Relaxed structures: BP

One point defect at a time was put into BP: P vacancy; P interstitial. The perfect cell has 36 atoms. Its lattice was held, and the atoms relaxed.

A neutral P interstitial in BP (P63mc), 36-atom cell, spin-polarized, relaxed in PBE (VASP):
37
Lattice="4.7974 5.303 -2.7698 0 -5.303 -5.5395 -4.7974 5.303 -2.7698" pbc="T T T"
P -0.037 1.985 -9.282
B -0.159 5.405 -9.171
P 1.378 4.384 -9.134
B -3.232 2.662 -7.456
P 0.049 -0.634 -7.445
P 3.186 -0.634 -7.435
B -0.052 2.674 -7.435
B 3.182 2.696 -7.428
B -0.012 8.002 -7.437
P -0.119 4.678 -7.348
B -1.668 5.387 -6.552
P -1.567 -3.319 -6.495
P 1.594 -3.27 -6.545
B -1.554 0.024 -6.486
B 1.608 0.047 -6.522
P -1.649 1.982 -6.542
P 1.575 2.03 -6.521
B 1.563 5.324 -6.511
P -1.583 4.678 -4.813
P 1.567 -0.638 -4.685
B -1.624 2.674 -4.712
B 1.581 2.702 -4.677
P 1.604 4.677 -4.663
B 1.625 7.908 -4.652
B -1.606 8.002 -4.676
P -1.583 -0.634 -4.619
B -3.181 5.405 -3.936
P -3.216 1.985 -3.776
P -0.019 2.03 -3.759
P 3.173 2.045 -3.757
B -0.017 5.324 -3.775
P -0.031 -3.27 -3.731
B -0.004 0.047 -3.73
B 3.217 5.325 -3.732
P -2.382 4.382 -2.623
P -0.005 -0.634 -1.908
B -0.001 2.696 -1.914
